Relaxed structures: In2Al2PAs3

In In2Al2PAs3, every P atom was replaced by N or Sb. Each began in the structure of In2Al2PAs3, and the atoms and the lattice relaxed within its symmetry.

In2Al2PAs3 (P3m1), relaxed in r2SCAN (VASP):
{"group": "P3m1", "cell": {"a": 4.114, "c": 13.597}, "sites": [["Al", "1b", "1/3", "2/3", 0.5123], ["Al", "1c", "2/3", "1/3", 0.7385], ["As", "1b", "1/3", "2/3", 0.1863], ["As", "1c", "2/3", "1/3", 0.4548], ["As", "1c", "2/3", "1/3", 0.9189], ["In", "1b", "1/3", "2/3", 0.9932], ["In", "1c", "2/3", "1/3", 0.2604], ["P", "1b", "1/3", "2/3", 0.6876]]}

In2Al2PAs3 (P3m1), relaxed in PBEsol (GPAW):
{"group": "P3m1", "cell": {"a": 4.108, "c": 13.55}, "sites": [["Al", "1b", "1/3", "2/3", 0.512], ["Al", "1c", "2/3", "1/3", 0.738], ["As", "1b", "1/3", "2/3", 0.1865], ["As", "1c", "2/3", "1/3", 0.4543], ["As", "1c", "2/3", "1/3", 0.9196], ["In", "1b", "1/3", "2/3", 0.9934], ["In", "1c", "2/3", "1/3", 0.2601], ["P", "1b", "1/3", "2/3", 0.6881]]}

In2Al2PAs3 (P3m1), relaxed in GAM (VASP):
{"group": "P3m1", "cell": {"a": 4.182, "c": 13.842}, "sites": [["Al", "1b", "1/3", "2/3", 0.5154], ["Al", "1c", "2/3", "1/3", 0.7371], ["As", "1b", "1/3", "2/3", 0.1861], ["As", "1c", "2/3", "1/3", 0.4567], ["As", "1c", "2/3", "1/3", 0.9171], ["In", "1b", "1/3", "2/3", 0.9914], ["In", "1c", "2/3", "1/3", 0.2606], ["P", "1b", "1/3", "2/3", 0.6877]]}

In2Al2PAs3 (P3m1), relaxed in vdW-DF-C09 (SIESTA):
{"group": "P3m1", "cell": {"a": 4.136, "c": 13.68}, "sites": [["Al", "1b", "1/3", "2/3", 0.5119], ["Al", "1c", "2/3", "1/3", 0.7381], ["As", "1b", "1/3", "2/3", 0.1864], ["As", "1c", "2/3", "1/3", 0.4546], ["As", "1c", "2/3", "1/3", 0.9191], ["In", "1b", "1/3", "2/3", 0.9935], ["In", "1c", "2/3", "1/3", 0.2606], ["P", "1b", "1/3", "2/3", 0.6877]]}

In2Al2NAs3 (P3m1), unstable to distortion according to a learned potential, relaxed in r2SCAN (VASP):
{"group": "P3m1", "cell": {"a": 3.966, "c": 12.99}, "sites": [["Al", "1b", "1/3", "2/3", 0.5412], ["Al", "1c", "2/3", "1/3", 0.7124], ["As", "1b", "1/3", "2/3", 0.1858], ["As", "1c", "2/3", "1/3", 0.4736], ["As", "1c", "2/3", "1/3", 0.9003], ["In", "1b", "1/3", "2/3", 0.9841], ["In", "1c", "2/3", "1/3", 0.2707], ["N", "1b", "1/3", "2/3", 0.6839]]}

In2Al2NAs3 (P3m1), unstable to distortion according to a learned potential, relaxed in PBEsol (GPAW):
{"group": "P3m1", "cell": {"a": 3.95, "c": 13.0}, "sites": [["Al", "1b", "1/3", "2/3", 0.5411], ["Al", "1c", "2/3", "1/3", 0.7118], ["As", "1b", "1/3", "2/3", 0.1855], ["As", "1c", "2/3", "1/3", 0.4722], ["As", "1c", "2/3", "1/3", 0.9006], ["In", "1b", "1/3", "2/3", 0.9851], ["In", "1c", "2/3", "1/3", 0.2709], ["N", "1b", "1/3", "2/3", 0.6848]]}

In2Al2NAs3 (P3m1), unstable to distortion according to a learned potential, relaxed in GAM (VASP):
{"group": "P3m1", "cell": {"a": 4.082, "c": 13.113}, "sites": [["Al", "1b", "1/3", "2/3", 0.5437], ["Al", "1c", "2/3", "1/3", 0.7098], ["As", "1b", "1/3", "2/3", 0.1869], ["As", "1c", "2/3", "1/3", 0.4778], ["As", "1c", "2/3", "1/3", 0.8996], ["In", "1b", "1/3", "2/3", 0.9802], ["In", "1c", "2/3", "1/3", 0.2695], ["N", "1b", "1/3", "2/3", 0.6845]]}

In2Al2NAs3 (P3m1), unstable to distortion according to a learned potential, relaxed in vdW-DF-C09 (SIESTA):
{"group": "P3m1", "cell": {"a": 3.982, "c": 13.121}, "sites": [["Al", "1b", "1/3", "2/3", 0.5404], ["Al", "1c", "2/3", "1/3", 0.7122], ["As", "1b", "1/3", "2/3", 0.1855], ["As", "1c", "2/3", "1/3", 0.4728], ["As", "1c", "2/3", "1/3", 0.9003], ["In", "1b", "1/3", "2/3", 0.985], ["In", "1c", "2/3", "1/3", 0.2714], ["N", "1b", "1/3", "2/3", 0.6844]]}

In2Al2SbAs3 (P3m1), relaxed in PBEsol (GPAW):
{"group": "P3m1", "cell": {"a": 4.231, "c": 13.94}, "sites": [["Al", "1b", "1/3", "2/3", 0.4949], ["Al", "1c", "2/3", "1/3", 0.7554], ["As", "1b", "1/3", "2/3", 0.1873], ["As", "1c", "2/3", "1/3", 0.4435], ["As", "1c", "2/3", "1/3", 0.9322], ["In", "1b", "1/3", "2/3", 0.9986], ["In", "1c", "2/3", "1/3", 0.2536], ["Sb", "1b", "1/3", "2/3", 0.6863]]}

In2Al2SbAs3 (P3m1), relaxed in GAM (VASP):
{"group": "P3m1", "cell": {"a": 4.336, "c": 14.316}, "sites": [["Al", "1b", "1/3", "2/3", 0.4971], ["Al", "1c", "2/3", "1/3", 0.7549], ["As", "1b", "1/3", "2/3", 0.1868], ["As", "1c", "2/3", "1/3", 0.4448], ["As", "1c", "2/3", "1/3", 0.9299], ["In", "1b", "1/3", "2/3", 0.9972], ["In", "1c", "2/3", "1/3", 0.2538], ["Sb", "1b", "1/3", "2/3", 0.6875]]}

In2Al2SbAs3 (P3m1), relaxed in vdW-DF-C09 (SIESTA):
{"group": "P3m1", "cell": {"a": 4.262, "c": 14.064}, "sites": [["Al", "1b", "1/3", "2/3", 0.4952], ["Al", "1c", "2/3", "1/3", 0.7552], ["As", "1b", "1/3", "2/3", 0.1872], ["As", "1c", "2/3", "1/3", 0.4439], ["As", "1c", "2/3", "1/3", 0.9316], ["In", "1b", "1/3", "2/3", 0.9986], ["In", "1c", "2/3", "1/3", 0.2541], ["Sb", "1b", "1/3", "2/3", 0.6864]]}
